PbSiGe (Cm)

This crystal was modelled from SnSi2 (C2/m; itself made from Si by substitution) by replacing 50% of the Si by Ge in an ordered pattern, then replacing Sn by Pb.

Structure relaxed by PBE in a DFT program. Relaxed separately: the machine-learned potential SevenNet-0.

Computing times, on virtual CPUs of a shared Intel Xeon (Granite Rapids) server
Method | k-points | One run
PBE | 10×10×8 | 3.7 min on 2 CPUs
r2SCAN+SOC | 10×10×8 | 9.6 min on 4 CPUs
SevenNet-0 | n/a | under 1 s on 1 CPU
One run is the wall time to compute the 6-atom cell from scratch, at fixed geometry with those k-points, plus any analysis of its bands, orbitals and charges, which differs between methods.

The density of states is a broadened average over interpolated bands, and can be 20% or more from the value at the Fermi level itself.

data_PbSiGe
_symmetry_space_group_name_H-M 'Cm'
_symmetry_Int_Tables_number 8
_cell_length_a 14.162
_cell_length_b 4.274
_cell_length_c 6.161
_cell_angle_alpha 90
_cell_angle_beta 115.18
_cell_angle_gamma 90
loop_
_atom_site_label
_atom_site_fract_x
_atom_site_fract_y
_atom_site_fract_z
Ge1 0.4156 0 0.8341
Si1 0.5849 0 0.1759
Ge2 0.7378 0 0.0913
Si2 0.2585 0 0.9006
Pb1 0.9054 0 0.5438
Pb2 0.0979 0 0.4543

Formation energy (eV/atom): PBE gives 0.251, SevenNet-0 gives 0.272
Volume per atom (Å³): PBE gives 28.13, SevenNet-0 gives 28.94
Bulk modulus (GPa): SevenNet-0 gives 43
Density of states at E_F (states/eV per atom): PBE gives 0.12

It has no band gap in PBE.

At 0 K, SevenNet-0 finds a vibration that is very soft or unstable. In PBE it is unstable against its elements.